Orthorhombic Sc3HfZr2Ru6 from first principles

This crystal was built from ScZrRu2 (Fm-3m) by replacing 33.3% of the Zr by Hf in an ordered pattern.

The geometry is from r2SCAN (500 eV cutoff) under symmetry constraints. Values from the hybrid HSE06, PBEsol and the machine-learned potential PET-OMat-S follow a separate relaxation.

Computing times, on virtual CPUs of a shared Intel Xeon server
Method | k-points | One run
r2SCAN | 7×7×7 | 2.3 min on 2 CPUs
PBEsol | 7×7×7 | 2 min on 2 CPUs
r2SCAN+rVV10 | 7×7×7 | 2.3 min on 1 CPU
HSE06 | 7×7×7 | 96 s on 16 CPUs
PET-OMat-S | n/a | under 1 s on 1 CPU
One run is the wall time to compute the 12-atom cell from scratch, at fixed geometry with those k-points, plus any analysis of its bands, orbitals and charges, which differs between methods.

HSE06 tends to make a metal's bands too wide and its moments too large, so a GGA is often nearer to measurement. The density of states is a broadened average over interpolated bands, and can be 20% or more from the value at the Fermi level itself.

data_Sc3HfZr2Ru6
_symmetry_space_group_name_H-M 'Immm'
_symmetry_Int_Tables_number 71
_cell_length_a 4.554
_cell_length_b 6.431
_cell_length_c 13.658
_cell_angle_alpha 90
_cell_angle_beta 90
_cell_angle_gamma 90
loop_
_atom_site_label
_atom_site_fract_x
_atom_site_fract_y
_atom_site_fract_z
Sc1 0 0 0
Sc2 0 0 0.3343
Hf1 0 0.5 0
Zr1 0.5 0 0.1668
Ru1 0 0.2493 0.5
Ru2 0 0.2504 0.1664

Formation energy (eV/atom): r2SCAN gives −0.740, HSE06 gives −0.886, PBEsol gives −0.648, PET-OMat-S gives −0.660
Volume per atom (Å³): r2SCAN gives 16.66, HSE06 gives 16.54, PBEsol gives 16.28, PET-OMat-S gives 16.89
Bulk modulus (GPa): PBEsol gives 185, PET-OMat-S gives 165
Density of states within 0.4 eV of E_F (states/eV per atom): r2SCAN gives 0.47, HSE06 gives 0.36, PBEsol gives 0.52
Shear modulus (GPa): PBEsol gives 86, PET-OMat-S gives 75
Debye temperature from elasticity (K): PBEsol gives 397, PET-OMat-S gives 373

It has no band gap in r2SCAN. It has none in HSE06 either.

At 0 K, r2SCAN finds no imaginary vibration at the zone centre.